Computed properties of Ta4Mo3 (C2/m)

The starting structure is a calculated one from the Alexandria database (agm003258745).

How was it computed?
r2SCAN: meta-GGA DFT (VASP), gave the structure
HSE06: hybrid DFT (VASP), at the r2SCAN geometry
PBEsol: plane-wave DFT (GPAW), relaxed for itself
SevenNet-l3i5: machine-learned potential, relaxed for itself

Computing times, on virtual CPUs of a shared Intel Xeon server
Method | k-points | One run
r2SCAN (VASP) | 11×11×5 | not given
r2SCAN (GPAW) | 11×11×5 | 7.4 min on 8 CPUs
PBEsol (GPAW) | 11×11×5 | 3.7 min on 8 CPUs
r2SCAN+rVV10 (VASP) | 11×11×5 | not given
HSE06 (VASP) | 10×10×6 | not given
SevenNet-l3i5 | n/a | under 1 s on 1 CPU
PBEsol+DMFT (w2dynamics) | 12×12×6 | not given
One run is the wall time to compute the 7-atom cell from scratch, at fixed geometry with those k-points, plus any analysis of its bands, orbitals and charges, which differs between methods. HSE06 (VASP) takes its exact exchange from every second k-point along each axis. DMFT's k-points and times are for primitive cells, which can have fewer atoms, and one run covers its bands and all the iterations of its loop.

HSE06 tends to make a metal's bands too wide and its moments too large, so a GGA is often nearer to measurement. The density of states is a broadened average over interpolated bands, and can be 20% or more from the value at the Fermi level itself.

What does the calculation predict?
Property | r2SCAN | HSE06 | PBEsol | SevenNet-l3i5
Formation energy (eV/atom) | −0.174 | n/a | −0.165 | −0.149
Volume per atom (Å³) | 16.91 | n/a | 16.53 | 17.12
Bulk modulus (GPa) | n/a | n/a | n/a | 218
Density of states at E_F (states/eV per atom) | 0.70 | 0.57 | 0.69 | n/a

It has no band gap in r2SCAN, and the states at the Fermi level are mainly Ta d and Mo d. It has none in HSE06 either. Dynamical mean-field theory (PBEsol+DMFT in w2dynamics; U = 3.2 eV and J = 0.53 eV on Mo d) describes the paramagnet at 600 K. Such results depend on U and J. The paramagnet is a Fermi liquid. It has a mass enhancement of 1.0 and no large unscreened d moment.

What is known of its stability?
At 0 K, SevenNet-l3i5 finds no imaginary vibration in a supercell of 56 atoms.

Where are the atoms?
The crystal is monoclinic (C2/m). Its primitive cell in POSCAR format:
Ta4Mo3
1.0
5.165 -1.6109 0.0096
5.165 1.6109 0.0096
-0.9895 0 7.1113
Mo Ta
3 4
Direct
0 0 0
0.1474 0.1474 0.4338
0.8526 0.8526 0.5662
0.2945 0.2945 0.8563
0.7055 0.7055 0.1437
0.4318 0.4318 0.2879
0.5682 0.5682 0.7121